Relaxed structures: Ag3Hg2In3Se8

In Ag3Hg2In3Se8, every Ag atom was replaced by Li or Au. Each began in the structure of Ag3Hg2In3Se8, and the atoms and the lattice relaxed within its symmetry.

Ag3Hg2In3Se8 (P-4), relaxed in LDA (SIESTA):
{"group": "P-4", "cell": {"a": 6.074, "c": 11.96}, "sites": [["Ag", "1a", 0, 0, 0], ["Ag", "2g", 0, 0.5, 0.2417], ["Hg", "1b", 0, 0, 0.5], ["Hg", "1d", 0.5, 0.5, 0.5], ["In", "1c", 0.5, 0.5, 0], ["In", "2g", 0, 0.5, 0.7501], ["Se", "4h", 0.2458, 0.7474, 0.3693], ["Se", "4h", 0.2463, 0.7482, 0.877]]}

Li3Hg2In3Se8 (P-4), relaxed in PBEsol (our DFT code):
{"group": "P-4", "cell": {"a": 6.005, "c": 11.776}, "sites": [["Hg", "1b", 0, 0, 0.5], ["Hg", "1d", 0.5, 0.5, 0.5], ["In", "1c", 0.5, 0.5, 0], ["In", "2g", 0, 0.5, 0.7541], ["Li", "1a", 0, 0, 0], ["Li", "2g", 0, 0.5, 0.2422], ["Se", "4h", 0.2421, 0.248, 0.1219], ["Se", "4h", 0.2429, 0.7444, 0.3657]]}

Li3Hg2In3Se8 (P-4), relaxed in LDA (SIESTA):
{"group": "P-4", "cell": {"a": 5.948, "c": 11.787}, "sites": [["Hg", "1b", 0, 0, 0.5], ["Hg", "1d", 0.5, 0.5, 0.5], ["In", "1c", 0.5, 0.5, 0], ["In", "2g", 0, 0.5, 0.7538], ["Li", "1a", 0, 0, 0], ["Li", "2g", 0, 0.5, 0.2395], ["Se", "4h", 0.2383, 0.2469, 0.1215], ["Se", "4h", 0.2391, 0.7402, 0.3639]]}

Au3Hg2In3Se8 (P-4), unstable to distortion according to a learned potential, relaxed in PBEsol (our DFT code):
{"group": "P-4", "cell": {"a": 6.041, "c": 12.07}, "sites": [["Au", "1a", 0, 0, 0], ["Au", "2g", 0, 0.5, 0.2441], ["Hg", "1b", 0, 0, 0.5], ["Hg", "1d", 0.5, 0.5, 0.5], ["In", "1c", 0.5, 0.5, 0], ["In", "2g", 0, 0.5, 0.7518], ["Se", "4h", 0.2437, 0.248, 0.123], ["Se", "4h", 0.2445, 0.7458, 0.3684]]}

Au3Hg2In3Se8 (P-4), unstable to distortion according to a learned potential, relaxed in LDA (SIESTA):
{"group": "P-4", "cell": {"a": 6.045, "c": 12.078}, "sites": [["Au", "1a", 0, 0, 0], ["Au", "2g", 0, 0.5, 0.2422], ["Hg", "1b", 0, 0, 0.5], ["Hg", "1d", 0.5, 0.5, 0.5], ["In", "1c", 0.5, 0.5, 0], ["In", "2g", 0, 0.5, 0.7504], ["Se", "4h", 0.245, 0.7462, 0.3692], ["Se", "4h", 0.2467, 0.7519, 0.8769]]}

Au3Hg2In3Se8 (P-4), held on the lattice of Ag3Hg2In3Se8, relaxed in r2SCAN (our DFT code):
{"group": "P-4", "cell": {"a": 6.156, "c": 12.004}, "sites": [["Au", "1a", 0, 0, 0], ["Au", "2g", 0, 0.5, 0.2442], ["Hg", "1b", 0, 0, 0.5], ["Hg", "1d", 0.5, 0.5, 0.5], ["In", "1c", 0.5, 0.5, 0], ["In", "2g", 0, 0.5, 0.7526], ["Se", "4h", 0.2474, 0.749, 0.3678], ["Se", "4h", 0.2483, 0.751, 0.8772]]}

Au3Hg2In3Se8 (P-4), held on the lattice of Ag3Hg2In3Se8, relaxed in PBEsol (our DFT code):
{"group": "P-4", "cell": {"a": 6.08, "c": 11.973}, "sites": [["Au", "1a", 0, 0, 0], ["Au", "2g", 0, 0.5, 0.2441], ["Hg", "1b", 0, 0, 0.5], ["Hg", "1d", 0.5, 0.5, 0.5], ["In", "1c", 0.5, 0.5, 0], ["In", "2g", 0, 0.5, 0.7519], ["Se", "4h", 0.2438, 0.2481, 0.123], ["Se", "4h", 0.2447, 0.746, 0.3683]]}

Au3Hg2In3Se8 (P-4), held on the lattice of Ag3Hg2In3Se8, relaxed in LDA (SIESTA):
{"group": "P-4", "cell": {"a": 6.074, "c": 11.96}, "sites": [["Au", "1a", 0, 0, 0], ["Au", "2g", 0, 0.5, 0.2424], ["Hg", "1b", 0, 0, 0.5], ["Hg", "1d", 0.5, 0.5, 0.5], ["In", "1c", 0.5, 0.5, 0], ["In", "2g", 0, 0.5, 0.7504], ["Se", "4h", 0.2452, 0.7464, 0.3692], ["Se", "4h", 0.2468, 0.7518, 0.8769]]}
